Relaxed structures: Mg3CdZn2O6

In Mg3CdZn2O6, every O atom was replaced by S or Se. Each began in the structure of Mg3CdZn2O6, and the atoms and the lattice relaxed within its symmetry.

Mg3CdZn2O6 (P3m1), relaxed in r2SCAN (our DFT code):
{"group": "P3m1", "cell": {"a": 3.301, "c": 15.892}, "sites": [["Cd", "1b", "1/3", "2/3", 0.3372], ["Mg", "1b", "1/3", "2/3", 0.6718], ["Mg", "1b", "1/3", "2/3", 0.9921], ["Mg", "1c", "2/3", "1/3", 0.8318], ["O", "1b", "1/3", "2/3", 0.1164], ["O", "1b", "1/3", "2/3", 0.4775], ["O", "1b", "1/3", "2/3", 0.7957], ["O", "1c", "2/3", "1/3", 0.277], ["O", "1c", "2/3", "1/3", 0.638], ["O", "1c", "2/3", "1/3", 0.9557], ["Zn", "1c", "2/3", "1/3", 0.1537], ["Zn", "1c", "2/3", "1/3", 0.5138]]}

Mg3CdZn2O6 (P3m1), relaxed in WC (SIESTA):
{"group": "P3m1", "cell": {"a": 3.327, "c": 15.843}, "sites": [["Cd", "1b", "1/3", "2/3", 0.337], ["Mg", "1b", "1/3", "2/3", 0.6698], ["Mg", "1b", "1/3", "2/3", 0.9927], ["Mg", "1c", "2/3", "1/3", 0.8311], ["O", "1b", "1/3", "2/3", 0.1185], ["O", "1b", "1/3", "2/3", 0.4777], ["O", "1b", "1/3", "2/3", 0.7955], ["O", "1c", "2/3", "1/3", 0.2783], ["O", "1c", "2/3", "1/3", 0.637], ["O", "1c", "2/3", "1/3", 0.9567], ["Zn", "1c", "2/3", "1/3", 0.1543], ["Zn", "1c", "2/3", "1/3", 0.5123]]}

Mg3CdZn2S6 (P3m1), relaxed in r2SCAN (our DFT code):
{"group": "P3m1", "cell": {"a": 3.965, "c": 19.453}, "sites": [["Cd", "1b", "1/3", "2/3", 0.3362], ["Mg", "1b", "1/3", "2/3", 0.0022], ["Mg", "1b", "1/3", "2/3", 0.6651], ["Mg", "1c", "2/3", "1/3", 0.8338], ["S", "1b", "1/3", "2/3", 0.1286], ["S", "1b", "1/3", "2/3", 0.4669], ["S", "1b", "1/3", "2/3", 0.7911], ["S", "1c", "2/3", "1/3", 0.285], ["S", "1c", "2/3", "1/3", 0.6235], ["S", "1c", "2/3", "1/3", 0.9596], ["Zn", "1c", "2/3", "1/3", 0.1651], ["Zn", "1c", "2/3", "1/3", 0.5034]]}

Mg3CdZn2S6 (P3m1), relaxed in PBEsol (our DFT code):
{"group": "P3m1", "cell": {"a": 3.945, "c": 19.368}, "sites": [["Cd", "1b", "1/3", "2/3", 0.3362], ["Mg", "1b", "1/3", "2/3", 0.0033], ["Mg", "1b", "1/3", "2/3", 0.6644], ["Mg", "1c", "2/3", "1/3", 0.8339], ["S", "1b", "1/3", "2/3", 0.1301], ["S", "1b", "1/3", "2/3", 0.4662], ["S", "1b", "1/3", "2/3", 0.7906], ["S", "1c", "2/3", "1/3", 0.2857], ["S", "1c", "2/3", "1/3", 0.6221], ["S", "1c", "2/3", "1/3", 0.96], ["Zn", "1c", "2/3", "1/3", 0.1659], ["Zn", "1c", "2/3", "1/3", 0.5022]]}

Mg3CdZn2Se6 (P3m1), relaxed in r2SCAN (our DFT code):
{"group": "P3m1", "cell": {"a": 4.156, "c": 20.457}, "sites": [["Cd", "1b", "1/3", "2/3", 0.3362], ["Mg", "1b", "1/3", "2/3", 0.0028], ["Mg", "1b", "1/3", "2/3", 0.665], ["Mg", "1c", "2/3", "1/3", 0.834], ["Se", "1b", "1/3", "2/3", 0.1292], ["Se", "1b", "1/3", "2/3", 0.4658], ["Se", "1b", "1/3", "2/3", 0.7908], ["Se", "1c", "2/3", "1/3", 0.2859], ["Se", "1c", "2/3", "1/3", 0.6227], ["Se", "1c", "2/3", "1/3", 0.9597], ["Zn", "1c", "2/3", "1/3", 0.166], ["Zn", "1c", "2/3", "1/3", 0.5025]]}

Mg3CdZn2Se6 (P3m1), relaxed in PBEsol (our DFT code):
{"group": "P3m1", "cell": {"a": 4.137, "c": 20.378}, "sites": [["Cd", "1b", "1/3", "2/3", 0.3362], ["Mg", "1b", "1/3", "2/3", 0.0039], ["Mg", "1b", "1/3", "2/3", 0.6643], ["Mg", "1c", "2/3", "1/3", 0.8341], ["Se", "1b", "1/3", "2/3", 0.1306], ["Se", "1b", "1/3", "2/3", 0.4652], ["Se", "1b", "1/3", "2/3", 0.7903], ["Se", "1c", "2/3", "1/3", 0.2866], ["Se", "1c", "2/3", "1/3", 0.6213], ["Se", "1c", "2/3", "1/3", 0.9601], ["Zn", "1c", "2/3", "1/3", 0.1667], ["Zn", "1c", "2/3", "1/3", 0.5014]]}

Mg3CdZn2Se6 (P3m1), relaxed in WC (SIESTA):
{"group": "P3m1", "cell": {"a": 4.174, "c": 20.464}, "sites": [["Cd", "1b", "1/3", "2/3", 0.3359], ["Mg", "1b", "1/3", "2/3", 0.004], ["Mg", "1b", "1/3", "2/3", 0.6639], ["Mg", "1c", "2/3", "1/3", 0.834], ["Se", "1b", "1/3", "2/3", 0.1308], ["Se", "1b", "1/3", "2/3", 0.4651], ["Se", "1b", "1/3", "2/3", 0.7904], ["Se", "1c", "2/3", "1/3", 0.2872], ["Se", "1c", "2/3", "1/3", 0.6214], ["Se", "1c", "2/3", "1/3", 0.9605], ["Zn", "1c", "2/3", "1/3", 0.1666], ["Zn", "1c", "2/3", "1/3", 0.5007]]}
